Computed properties of SnGe2As3 (Cm)

SnGe2As3 was derived from GeAs (C2/m) by replacing 33.3% of the Ge by Sn in an ordered pattern.

The geometry is from r2SCAN+D3(BJ) (our DFT code, 500 eV cutoff) under symmetry constraints. Single-point runs followed with the hybrid HSE06+D3(BJ) (VASP). Values from rVV10 (our DFT code) follow a separate relaxation.

Computing times, on virtual CPUs of a shared AMD EPYC server
Method | k-points | One run
r2SCAN+D3(BJ) (our DFT code) | 7×7×3 | 3.5 min on 1 CPU
rVV10 (our DFT code) | 7×7×3 | 1.9 min on 1 CPU
r2SCAN+rVV10 (VASP) | 7×7×3 | not given
MS1 (VASP) | 7×7×3 | not given
HSE06+D3(BJ) (VASP) | 4×4×2 | not given
One run is the wall time to compute the 12-atom cell from scratch, at fixed geometry with those k-points, plus any analysis of its bands, orbitals and charges, which differs between methods.

The crystal is monoclinic (Cm). Its primitive cell in extended XYZ format, in Å:
12
Lattice="0 -3.8742 0 -8.0192 1.9371 -0.3054 2.1565 0 -9.5436" pbc="T T T"
Sn -5.042 -1.937 -8.924
Sn -1.064 -1.937 -4.168
Ge -1.04 0 -0.952
Ge -3.349 -1.937 -2.899
Ge -2.557 0 -7.011
Ge -4.659 0 -5.686
As -6.006 -1.937 -6.454
As 0.281 0 -3.054
As -1.018 -1.937 -6.791
As -4.835 0 -3.232
As -2.555 -1.937 -0.589
As -3.332 0 -9.335

Property | Method and value
Band gap (eV) | r2SCAN+D3(BJ) gives 0.48, HSE06+D3(BJ) gives 0.74, rVV10 gives 0.00
Formation energy (eV/atom) | r2SCAN+D3(BJ) gives −0.047, rVV10 gives −0.027
Volume per atom (Å³) | r2SCAN+D3(BJ) gives 24.92, rVV10 gives 26.17
Bulk modulus (GPa) | rVV10 gives 35
Harmonic-mean electron mass (m_e) | r2SCAN+D3(BJ) gives 0.109
Harmonic-mean hole mass (m_e) | r2SCAN+D3(BJ) gives 0.38

In r2SCAN+D3(BJ) the gap is nearly direct; the valence edge is mainly As p and Ge p; the conduction edge is mainly As p, Ge s and As s.

At 0 K, r2SCAN+D3(BJ) finds no imaginary vibration at the zone centre. Its r2SCAN+D3(BJ) energy of mixing from GeAs and SnAs in the C2/m structure is +16 meV/atom.